Relaxed structures: Li3As

In Li3As, every Li atom was replaced by Na, Cu or Ag. Each began in the structure of Li3As, and the atoms and the lattice relaxed within its symmetry.

Cu3As (P63/mmc), unstable to distortion according to a learned potential, relaxed in PBEsol (VASP):
{"group": "P6_3/mmc", "cell": {"a": 4.135, "c": 7.279}, "sites": [["As", "2c", "1/3", "2/3", 0.25], ["Cu", "2b", 0, 0, 0.25], ["Cu", "4f", "1/3", "2/3", 0.5796]]}

Ag3As (P63/mmc), unstable to distortion according to a learned potential, relaxed in PBEsol (VASP):
{"group": "P6_3/mmc", "cell": {"a": 4.55, "c": 8.1}, "sites": [["Ag", "2b", 0, 0, 0.25], ["Ag", "4f", "1/3", "2/3", 0.5764], ["As", "2c", "1/3", "2/3", 0.25]]}
